Monoclinic C3H9Br2IO from first principles

C3H9Br2IO was modelled from C3H9Br2IS (C2/c) by replacing S by O.

We optimised the atoms and lattice with plane-wave PBEsol in our DFT code, keeping the symmetry. For comparison we relaxed it with the hybrid HSE06 (VASP).

Computing times, on virtual CPUs of a shared AMD EPYC server
Method | k-points | One run
PBEsol (our DFT code) | 3×3×2 | 74 s on 2 CPUs
r2SCAN (VASP) | 3×3×2 | not given
PBEsol0 (VASP) | 2×2×1 | not given
HSE06 (VASP) | 2×2×1 | not given
One run is the wall time to compute the 64-atom cell from scratch, at fixed geometry with those k-points, plus any analysis of its bands, orbitals and charges, which differs between methods. Semilocal runs correct the energies, forces and stresses of HSE06 (VASP) for a coarse k-mesh, and a single run's time leaves them out.

Spin-orbit coupling is left out of the properties listed below, though the crystal holds I. The formation energy's elemental references include the Br2 molecule, diamond-cubic C and the I2 molecule. The HSE06 k-mesh is coarse, which can put its gap about 0.05 eV off. A review of the runs doubts the band gap from PBEsol (our DFT code), r2SCAN (VASP), PBEsol0 (VASP) and HSE06 (VASP), as the k-points may have missed a band edge, or a crossing of bands.

Property | PBEsol | HSE06
Band gap (eV) | 2.36 | 3.60
Formation energy (eV/atom) | −0.308 | −0.299
Volume per atom (Å³) | 14.28 | 15.76
Bulk modulus (GPa) | 6 | n/a

In PBEsol the gap is nearly direct; the valence edge is mainly I p and Br p; the conduction edge is mainly I p and Br p.

At 0 K, PBEsol finds a vibration that is very soft or unstable.

data_C3H9Br2IO
_symmetry_space_group_name_H-M 'C2/c'
_symmetry_Int_Tables_number 15
_cell_length_a 14.887
_cell_length_b 9.284
_cell_length_c 14.786
_cell_angle_alpha 90
_cell_angle_beta 116.54
_cell_angle_gamma 90
loop_
_atom_site_label
_atom_site_fract_x
_atom_site_fract_y
_atom_site_fract_z
H1 0.1797 0.1379 0.0716
H2 0.1068 0.0262 0.5254
H3 0.1561 0.0228 0.1587
H4 0.186 0.2475 0.5659
H5 0.1777 0.2444 0.3632
H6 0.2536 0.2867 0.298
H7 0.3488 0.1277 0.1627
H8 0.3466 0.0089 0.2601
H9 0.0871 0.4541 0.3123
C1 0.1674 0.0275 0.0901
C2 0.2471 0.2943 0.3692
C3 0.3495 0.0157 0.187
O1 0.2595 0.0526 0.6094
Br1 0.2964 0.4178 0.1436
Br2 0.0038 0.2603 0.3961
I1 0 0.0844 0.75
I2 0 0.5 0